Relaxed structures: Cr2Pt3

In Cr2Pt3, every Cr atom was replaced by Mn, Hf or W. Each began in the structure of Cr2Pt3, and the atoms and the lattice relaxed within its symmetry.

Cr2Pt3 (I4/mmm), spin-polarized, relaxed in LDA (VASP) (doubtful):
{"group": "I4/mmm", "cell": {"a": 2.644, "c": 18.986}, "sites": [["Cr", "4e", 0, 0, 0.4003], ["Pt", "2a", 0, 0, 0], ["Pt", "4e", 0, 0, 0.1917]]}

Cr2Pt3 (I4/mmm), spin-polarized, relaxed in OFR2 (VASP) (doubtful):
{"group": "I4/mmm", "cell": {"a": 2.669, "c": 19.116}, "sites": [["Cr", "4e", 0, 0, 0.4007], ["Pt", "2a", 0, 0, 0], ["Pt", "4e", 0, 0, 0.1921]]}

Cr2Pt3 (I4/mmm), spin-polarized, relaxed in HSE06 (our DFT code) (doubtful):
{"group": "I4/mmm", "cell": {"a": 2.853, "c": 18.424}, "sites": [["Cr", "4e", 0, 0, 0.401], ["Pt", "2a", 0, 0, 0], ["Pt", "4e", 0, 0, 0.195]]}

Mn2Pt3 (I4/mmm), spin-polarized, not the ground state, relaxed in LDA (VASP) (doubtful):
{"group": "I4/mmm", "cell": {"a": 2.662, "c": 18.64}, "sites": [["Mn", "4e", 0, 0, 0.4019], ["Pt", "2a", 0, 0, 0], ["Pt", "4e", 0, 0, 0.1925]]}

Mn2Pt3 (I4/mmm), spin-polarized, not the ground state, relaxed in OFR2 (VASP):
{"group": "I4/mmm", "cell": {"a": 2.852, "c": 18.033}, "sites": [["Mn", "4e", 0, 0, 0.4009], ["Pt", "2a", 0, 0, 0], ["Pt", "4e", 0, 0, 0.1938]]}

Mn2Pt3 (I4/mmm), spin-polarized, not the ground state, relaxed in HSE06 (our DFT code):
{"group": "I4/mmm", "cell": {"a": 2.882, "c": 18.392}, "sites": [["Mn", "4e", 0, 0, 0.4006], ["Pt", "2a", 0, 0, 0], ["Pt", "4e", 0, 0, 0.1956]]}

Hf2Pt3 (I4/mmm), relaxed in PBEsol (our DFT code):
{"group": "I4/mmm", "cell": {"a": 3.447, "c": 14.559}, "sites": [["Hf", "4e", 0, 0, 0.3893], ["Pt", "2a", 0, 0, 0], ["Pt", "4e", 0, 0, 0.1953]]}

Hf2Pt3 (I4/mmm), relaxed in LDA (VASP):
{"group": "I4/mmm", "cell": {"a": 3.424, "c": 14.445}, "sites": [["Hf", "4e", 0, 0, 0.3893], ["Pt", "2a", 0, 0, 0], ["Pt", "4e", 0, 0, 0.1951]]}

Hf2Pt3 (I4/mmm), relaxed in OFR2 (VASP):
{"group": "I4/mmm", "cell": {"a": 3.444, "c": 14.575}, "sites": [["Hf", "4e", 0, 0, 0.389], ["Pt", "2a", 0, 0, 0], ["Pt", "4e", 0, 0, 0.1947]]}

Hf2Pt3 (I4/mmm), relaxed in HSE06 (our DFT code):
{"group": "I4/mmm", "cell": {"a": 3.459, "c": 14.721}, "sites": [["Hf", "4e", 0, 0, 0.3889], ["Pt", "2a", 0, 0, 0], ["Pt", "4e", 0, 0, 0.1948]]}

W2Pt3 (I4/mmm), relaxed in PBEsol (our DFT code):
{"group": "I4/mmm", "cell": {"a": 2.736, "c": 20.166}, "sites": [["Pt", "2a", 0, 0, 0], ["Pt", "4e", 0, 0, 0.1961], ["W", "4e", 0, 0, 0.3983]]}

W2Pt3 (I4/mmm), relaxed in LDA (VASP):
{"group": "I4/mmm", "cell": {"a": 2.721, "c": 20.095}, "sites": [["Pt", "2a", 0, 0, 0], ["Pt", "4e", 0, 0, 0.1961], ["W", "4e", 0, 0, 0.3983]]}

W2Pt3 (I4/mmm), relaxed in OFR2 (VASP):
{"group": "I4/mmm", "cell": {"a": 2.737, "c": 20.243}, "sites": [["Pt", "2a", 0, 0, 0], ["Pt", "4e", 0, 0, 0.1961], ["W", "4e", 0, 0, 0.3983]]}

W2Pt3 (I4/mmm), relaxed in HSE06 (our DFT code):
{"group": "I4/mmm", "cell": {"a": 2.739, "c": 20.231}, "sites": [["Pt", "2a", 0, 0, 0], ["Pt", "4e", 0, 0, 0.1956], ["W", "4e", 0, 0, 0.3979]]}

W2Pt3 (I4/mmm), held on the lattice of Cr2Pt3, relaxed in PBEsol (our DFT code):
{"group": "I4/mmm", "cell": {"a": 2.66, "c": 19.09}, "sites": [["Pt", "2a", 0, 0, 0], ["Pt", "4e", 0, 0, 0.1976], ["W", "4e", 0, 0, 0.3983]]}

W2Pt3 (I4/mmm), held on the lattice of Cr2Pt3, relaxed in LDA (VASP):
{"group": "I4/mmm", "cell": {"a": 2.644, "c": 18.988}, "sites": [["Pt", "2a", 0, 0, 0], ["Pt", "4e", 0, 0, 0.1976], ["W", "4e", 0, 0, 0.3983]]}

W2Pt3 (I4/mmm), held on the lattice of Cr2Pt3, relaxed in r2SCAN (our DFT code) (doubtful: it relaxed to a cell whose proportions differ from the given one's by over 8%):
{"group": "I4/mmm", "cell": {"a": 2.855, "c": 18.195}, "sites": [["Pt", "2a", 0, 0, 0], ["Pt", "4e", 0, 0, 0.1961], ["W", "4e", 0, 0, 0.3978]]}

W2Pt3 (I4/mmm), held on the lattice of Cr2Pt3, relaxed in OFR2 (VASP):
{"group": "I4/mmm", "cell": {"a": 2.669, "c": 19.114}, "sites": [["Pt", "2a", 0, 0, 0], ["Pt", "4e", 0, 0, 0.1976], ["W", "4e", 0, 0, 0.3983]]}

W2Pt3 (I4/mmm), held on the lattice of Cr2Pt3, relaxed in HSE06 (our DFT code) (doubtful: it relaxed to a cell whose proportions differ from the given one's by over 8%):
{"group": "I4/mmm", "cell": {"a": 2.853, "c": 18.427}, "sites": [["Pt", "2a", 0, 0, 0], ["Pt", "4e", 0, 0, 0.1958], ["W", "4e", 0, 0, 0.3975]]}
